Relaxed structures: MnZrF6

In MnZrF6, every Mn atom was replaced by Fe or Ni. Each began in the structure of MnZrF6, and the atoms and the lattice relaxed within its symmetry.

FeZrF6 (Fm-3m), spin-polarized, relaxed in PBEsol (VASP):
{"group": "Fm-3m", "cell": {"a": 8.092}, "sites": [["F", "24e", 0, 0, 0.2512], ["Fe", "4a", 0, 0, 0], ["Zr", "4b", 0, 0, 0.5]]}

NiZrF6 (Fm-3m), spin-polarized, relaxed in PBEsol (VASP):
{"group": "Fm-3m", "cell": {"a": 7.968}, "sites": [["F", "24e", 0, 0, 0.2481], ["Ni", "4a", 0, 0, 0], ["Zr", "4b", 0, 0, 0.5]]}

FeZrF6 (Fm-3m), held on the lattice of MnZrF6, spin-polarized, relaxed in PBEsol (VASP):
{"group": "Fm-3m", "cell": {"a": 8.212}, "sites": [["F", "24e", 0, 0, 0.2529], ["Fe", "4a", 0, 0, 0], ["Zr", "4b", 0, 0, 0.5]]}
